NbWMo2Si8 (I-4m2)

NbWMo2Si8 was modelled from VWMo2Si8 (I-4m2; itself made from WSi2 by substitution) by replacing V by Nb.

How was it computed?
The geometry is from PBE (GPAW, 550 eV cutoff) under symmetry constraints. Values from the machine-learned potential PET-OMAD-S and AM05 (VASP) follow a separate relaxation.

Computing times, on virtual CPUs of a shared server
Method | k-points | One run
PBE (GPAW) | 7×7×7 | 1.9 min on 8 CPUs
AM05 (VASP) | 7×7×7 | not given
SCAN (VASP) | 7×7×7 | not given
PET-OMAD-S | n/a | under 1 s on 1 CPU
One run is the wall time to compute the 12-atom cell from scratch, at fixed geometry with those k-points, plus any analysis of its bands, orbitals and charges, which differs between methods.

The density of states is a broadened average over interpolated bands, and can be 20% or more from the value at the Fermi level itself.

Where are the atoms?
data_NbWMo2Si8
_symmetry_space_group_name_H-M 'I-4m2'
_symmetry_Int_Tables_number 119
_cell_length_a 4.576
_cell_length_b 4.576
_cell_length_c 15.953
_cell_angle_alpha 90
_cell_angle_beta 90
_cell_angle_gamma 90
loop_
_atom_site_label
_atom_site_fract_x
_atom_site_fract_y
_atom_site_fract_z
Si1 0 0 0.1662
Si2 0 0 0.3334
Si3 0 0.5 0.0824
Si4 0.5 0 0.0824
Nb1 0.5 0 0.25
Mo1 0 0 0
Mo2 0 0.5 0.25
W1 0 0 0.5

What is known of its stability?
At 0 K, PET-OMAD-S finds no imaginary vibration in a supercell of 48 atoms.

What does the calculation predict?
Method | Formation energy (eV/atom) | Volume per atom (Å³) | Bulk modulus (GPa) | Density of states within 0.4 eV of E_F (states/eV per atom)
PBE | −0.439 | 13.92 | n/a | 0.25
PET-OMAD-S | −0.549 | 13.57 | 194 | n/a
AM05 | −0.605 | 13.48 | n/a | 0.23

It has no band gap in PBE, and the states at the Fermi level are mainly Mo d and Nb d.